Crystal record: HgZnSn2Sb4 (Ama2)

HgZnSn2Sb4 was built from HgZnSn2Sb4 (I-4) by rearranging the Sn and Hg atoms into a pattern of space group Ama2.

Method
The geometry is from r2SCAN (VASP, 450 eV cutoff) under symmetry constraints. Values from PBEsol (VASP) and the machine-learned potential MACE-MPA-0 follow a separate relaxation.

Computing times, on virtual CPUs of a shared AMD EPYC server
Method | k-points | One run
r2SCAN (VASP) | 4×4×4 | 4.8 min on 16 CPUs
PBEsol (VASP) | 4×4×4 | 3 min on 8 CPUs
r2SCANh (VASP) | 3×3×2 | 12 min on 16 CPUs
HSE06 (VASP) | 4×4×4 | 42 min on 16 CPUs
MACE-MPA-0 | n/a | under 1 s on 1 CPU
One run is the wall time to compute the 16-atom cell from scratch, at fixed geometry with those k-points, plus any analysis of its bands, orbitals and charges, which differs between methods. HSE06 (VASP) takes its exact exchange from every second k-point along each axis.

Structure
{"space_group": "Ama2 (No. 40)", "abc_angstrom": [9.08, 9.086, 12.942], "angles": [90, 90, 90], "sites": [["Zn", "4b", 0.25, 0.2374, 0.748], ["Sn", "4a", 0, 0, 0.5082], ["Hg", "4a", 0, 0, 0.9914], ["Sn", "4b", 0.25, 0.2626, 0.2514], ["Sb", "8c", 0.5117, 0.2378, 0.1294], ["Sb", "4b", 0.75, 0.0119, 0.3683], ["Sb", "4b", 0.25, 0.0156, 0.8739]]}

Zn has 4 Sb at 2.59 to 2.76 Å; Sn has 4 Sb at 2.79 to 2.92 Å; Hg has 4 Sb at 2.74 to 2.80 Å.

Properties
Property | Method and value
Formation energy (eV/atom) | r2SCAN gives −0.018, PBEsol gives 0.039, MACE-MPA-0 gives 0.014
Volume per atom (Å³) | r2SCAN gives 33.37, PBEsol gives 32.78, MACE-MPA-0 gives 34.12
Bulk modulus (GPa) | MACE-MPA-0 gives 40

It has no band gap in r2SCAN. It has none in HSE06 either.

Stability
At 0 K, MACE-MPA-0 finds no imaginary vibration in a supercell of 64 atoms. In r2SCAN another ordering, of space group C2, lies 26 meV/atom lower.